CrNbVN3 (P-62m)

This crystal was derived from TaNbVN3 (P-6; itself made from TaN by substitution) by replacing Ta by Cr, then rearranging the V and Nb atoms into a pattern of space group P-62m.

Method
PBE: plane-wave DFT (VASP), gave the structure
PET-OMat-S: machine-learned potential, relaxed for itself
LAK: meta-GGA DFT (VASP), at the PBE geometry

Computing times, on virtual CPUs of a shared server
Method | k-points | One run
PBE (VASP) | 7×7×6 | 4 min on 2 CPUs
LAK (VASP) | 7×7×6 | 5.8 min on 4 CPUs
PET-OMat-S | n/a | under 1 s on 1 CPU
One run is the wall time to compute the 12-atom cell from scratch, at fixed geometry with those k-points, plus any analysis of its bands, orbitals and charges, which differs between methods.

The density of states is a broadened average over interpolated bands, and can be 20% or more from the value at the Fermi level itself. The spins were started parallel, and another order may lie lower.

Properties
Formation energy (eV/atom): PBE gives −0.890, PET-OMat-S gives −0.849
Spin moment per atom (μB): PBE gives 0.18, LAK gives 0.19
Volume per atom (Å³): PBE gives 10.07, PET-OMat-S gives 10.07
Bulk modulus (GPa): PET-OMat-S gives 273
Density of states within 0.4 eV of E_F (states/eV per atom): PBE gives 0.37, LAK gives 0.21

It has no band gap in PBE, and the states at the Fermi level are mainly Cr d and V d.

Stability
At 0 K, PET-OMat-S finds no imaginary vibration in a supercell of 48 atoms.

Structure
The crystal is hexagonal (P-62m). Its primitive cell in fractional coordinates:
a, b, c = 5.001, 5.001, 5.578 Å; α, β, γ = 90°, 90°, 120°
N 0.3802 0.0119 0.0121
N 0.3802 0.0119 0.4879
N 0.6317 0.6377 0.0121
N 0.6317 0.6377 0.4879
N 0.006 0.3861 0.0121
N 0.006 0.3861 0.4879
V 0.6726 0.3452 0.25
V 0.3393 0.6786 0.25
Nb 0.6726 0.3452 0.75
Nb 0.3393 0.6786 0.75
Cr 0.006 0.0119 0.0274
Cr 0.006 0.0119 0.4726